Relaxed structures from a DFT study of As on Zn's site in ZnInGaO4 (R3m)

They can include metastable forms and reference structures, such as a clean host or a free molecule. Learned potentials proposed many of the starting structures, and made any amorphous part.

A periodic cell (AsGa9In9O36Zn8, charge +2, net moment 1 μB), relaxed in DD-RSH-CAM:
63
Lattice="-4.966 -8.6013 0 4.966 -8.6013 0 -1.6553 -4.7785 8.5883" pbc="T T T"
Zn -0.013 -11.458 0.019
Zn -3.238 -5.716 0.009
Zn -1.632 -2.932 0.009
O -0.002 -15.58 0.365
O -3.559 -9.412 0.365
O 3.562 -9.405 0.363
O -1.678 -12.416 0.565
O 1.661 -12.424 0.566
O -0.015 -9.537 0.566
O -1.637 -6.688 0.576
O 1.642 -6.679 0.561
O 0.01 -3.834 0.576
O -1.582 -14.366 2.397
O 1.587 -14.371 2.427
O 3.311 -11.384 2.427
O -1.727 -8.628 2.45
O 1.723 -8.643 2.397
O 0.002 -17.2 2.487
Ga -1.652 -12.416 2.523
Ga 1.65 -12.417 2.523
O 0.006 -11.467 2.51
O -3.32 -11.388 2.45
Ga -0.001 -9.558 2.523
Ga -1.667 -6.693 2.526
Ga 1.682 -6.701 2.5
Ga 0 -3.805 2.527
O 0.006 -5.733 2.551
Ga -0.008 -15.313 2.699
Ga -3.332 -9.541 2.733
Ga 3.329 -9.533 2.701
O -3.25 -15.321 4.431
O 1.714 -12.453 4.478
O -5.008 -12.405 4.487
O -1.683 -12.441 4.453
O 0.005 -9.517 4.453
O -1.688 -6.656 4.486
O -1.633 -18.119 4.559
O -0.019 -15.324 4.558
O -3.343 -9.534 4.59
In 0.058 -5.762 5.398
In 1.614 -14.349 5.536
In -0.008 -11.459 5.498
In 3.306 -11.419 5.537
In -1.667 -14.327 5.585
In -3.312 -11.475 5.583
In -1.646 -8.589 5.583
In 1.647 -8.587 5.585
In -0.007 -17.194 5.711
O -1.682 -16.226 6.638
O -3.351 -13.394 6.578
O 0.006 -13.359 6.585
O -4.984 -10.541 6.642
O -1.642 -10.515 6.585
O 1.645 -10.521 6.586
O -3.29 -7.607 6.641
O -0.003 -7.595 6.578
O -1.658 -4.772 6.773
Zn -3.266 -13.331 8.547
Zn -0.071 -13.32 8.55
Zn -0.018 -7.705 8.546
As -1.654 -4.776 8.476
Zn -1.654 -10.51 8.568
Zn 1.572 -10.477 8.551

A periodic cell (AsGa9In9O36Zn8, charge +3), relaxed in r2SCAN:
63
Lattice="-4.966 -8.6013 0 4.966 -8.6013 0 -1.6553 -4.7785 8.5883" pbc="T T T"
Zn -0.016 -11.46 0.02
Zn -3.236 -5.713 0.019
Zn -1.637 -2.942 0.02
O -0.004 -15.547 0.358
O -3.531 -9.431 0.353
O 3.53 -9.426 0.357
O -1.679 -12.41 0.558
O 1.649 -12.421 0.557
O -0.025 -9.545 0.558
O -1.631 -6.691 0.563
O 1.638 -6.68 0.56
O 0.013 -3.846 0.564
O -1.576 -14.37 2.38
O 1.594 -14.375 2.412
O -3.317 -11.39 2.439
O 3.316 -11.393 2.411
O 1.724 -8.652 2.379
O -1.726 -8.635 2.439
O 0.007 -17.206 2.477
Ga -1.65 -12.421 2.519
Ga 1.655 -12.423 2.521
O 0.01 -11.474 2.524
Ga 0 -9.563 2.519
Ga -1.661 -6.7 2.52
Ga 1.688 -6.709 2.505
Ga 0.006 -3.812 2.52
O 0.011 -5.74 2.561
Ga -0.003 -15.317 2.697
Ga -3.33 -9.545 2.739
Ga 3.332 -9.54 2.697
O -3.238 -15.334 4.433
O -1.691 -12.452 4.451
O 1.722 -12.463 4.475
O -5.005 -12.4 4.481
O 0.007 -9.512 4.451
O -1.695 -6.668 4.481
O -1.627 -18.118 4.562
O -0.02 -15.336 4.562
O -3.347 -9.536 4.602
In 0.049 -5.762 5.386
In 1.617 -14.351 5.544
In -0.003 -11.466 5.486
In 3.305 -11.427 5.545
In -1.663 -14.33 5.596
In -3.314 -11.481 5.593
In -1.646 -8.592 5.593
In 1.646 -8.598 5.597
In -0.006 -17.199 5.735
O -3.365 -13.407 6.594
O 0.011 -13.358 6.607
O -1.634 -10.525 6.595
O 1.642 -10.533 6.607
O -0.004 -7.584 6.595
O -1.69 -16.226 6.661
O -4.989 -10.556 6.667
O -3.285 -7.603 6.667
O -1.657 -4.777 6.741
Zn -3.268 -13.333 8.545
Zn -0.02 -7.708 8.545
As -1.654 -4.779 8.479
Zn -0.085 -13.321 8.554
Zn -1.652 -10.516 8.553
Zn 1.561 -10.469 8.554
